Computed properties of CaScCu2Pb2 (P-3m1)

CaScCu2Pb2 was derived from CaScCu2Ge2 (P-3m1) by replacing Ge by Pb.

Structure relaxed by r2SCAN in our DFT code. Relaxed separately: the hybrid HSE06 (our DFT code), PBEsol (our DFT code) and the machine-learned potential MACE-MPA-0.

Computing times, on virtual CPUs of a shared AMD EPYC server
Method | k-points | One run
r2SCAN (our DFT code) | 11×11×6 | 79 s on 1 CPU
r2SCAN (VASP) | 11×11×6 | not given
PBEsol (our DFT code) | 11×11×6 | 40 s on 1 CPU
r2SCAN+SOC (our DFT code) | 11×11×6 | 72 s on 2 CPUs
r2SCAN-L (VASP) | 11×11×6 | not given
HSE06 (our DFT code) | 9×9×5 | 37 s on 8 CPUs
MACE-MPA-0 | n/a | under 1 s on 1 CPU
One run is the wall time to compute the 6-atom cell from scratch, at fixed geometry with those k-points, plus any analysis of its bands, orbitals and charges, which differs between methods.

HSE06 tends to make a metal's bands too wide and its moments too large, so a GGA is often nearer to measurement. The density of states is a broadened average over interpolated bands, and can be 20% or more from the value at the Fermi level itself.

{"space_group": "P-3m1 (No. 164)", "abc_angstrom": [4.517, 4.517, 7.525], "angles": [90, 90, 120], "sites": [["Ca", "1a", 0, 0, 0], ["Sc", "1b", 0, 0, 0.5], ["Cu", "2d", 0.3333, 0.6667, 0.3461], ["Pb", "2d", 0.6667, 0.3333, 0.2657]]}

Property | r2SCAN | HSE06 | PBEsol | MACE-MPA-0
Formation energy (eV/atom) | −0.391 | −0.396 | −0.328 | −0.299
Volume per atom (Å³) | 22.16 | 22.37 | 21.50 | 22.40
Bulk modulus (GPa) | n/a | 56 | 57 | 51
Density of states at E_F (states/eV per atom) | 0.41 | 0.35 | 0.47 | n/a
Shear modulus (GPa) | n/a | 33 | n/a | 28
Debye temperature from elasticity (K) | n/a | 242 | n/a | 225
Highest phonon at Γ (cm⁻¹) | 206 | 212 | 210 | 182

It has no band gap in r2SCAN. It has none in HSE06 either.

At 0 K, r2SCAN finds no imaginary vibration at the zone centre.